Computed properties of OsHBrCl5 (Cm)

OsHBrCl5 was built from OsHBr6 (C2/m) by replacing 83.3% of the Br by Cl in an ordered pattern.

We optimised the atoms and lattice with plane-wave HSE06+D3 in VASP, keeping the symmetry. For comparison we relaxed it with r2SCAN+D3(BJ) (VASP) and rev-vdW-DF2 (VASP).

Computing times, on virtual CPUs of a shared Intel Xeon server
Method | k-points | One run
HSE06+D3 (VASP) | 3×3×3 | 7.6 min on 16 CPUs
rev-vdW-DF2 (VASP) | 8×8×7 | 3.8 min on 16 CPUs
r2SCAN+D3(BJ) (VASP) | 8×8×7 | 6.3 min on 16 CPUs
One run is the wall time to compute the 8-atom cell from scratch, at fixed geometry with those k-points, plus any analysis of its bands, orbitals and charges, which differs between methods. Semilocal runs correct the energies, forces and stresses of HSE06+D3 (VASP) for a coarse k-mesh, and a single run's time leaves them out.

Spin-orbit coupling is left out of the properties listed below, though the crystal holds Os. The formation energy's elemental references include the Br2 molecule. HSE06+D3 (VASP): In tests on layered crystals, this functional mostly had a layer's own lattice within 1%, but put the layers 2 to 3% too far apart. The HSE06+D3 k-mesh is coarse, which can put its gap about 0.05 eV off. The spins were started parallel, and another order may lie lower.

The crystal is monoclinic (Cm). Its primitive cell in extended XYZ format, in Å:
8
Lattice="3.3013 -5.4711 -0.0782 3.3013 5.4711 -0.0782 -2.4279 0 5.9465" pbc="T T T"
H 5.203 0 2.471
Br -0.359 0 4.566
Cl 4.613 0 1.287
Cl 0.922 1.601 1.389
Cl 3.254 -1.597 4.542
Cl 3.254 1.597 4.542
Cl 0.922 -1.601 1.389
Os 0.105 0 0.001

Os has 1 Br at 2.40 and 5 Cl at 2.27 to 2.54 Å.

Method | Band gap (eV) | Formation energy (eV/atom) | Spin moment per atom (μB) | Volume per atom (Å³)
HSE06+D3 | 1.92 | n/a | 0.38 | 26.59
r2SCAN+D3(BJ) | 0.73 | −0.570 | 0.38 | 23.98
rev-vdW-DF2 | 0.07 | −0.490 | 0.37 | 23.57

Local-orbital LDA in the program SIESTA disagrees on the spin moment per atom, giving 0.00 μB.

Its HSE06+D3 energy of mixing from OsHBr6 and OsHCl6 in the C2/m structure is −11 meV/atom.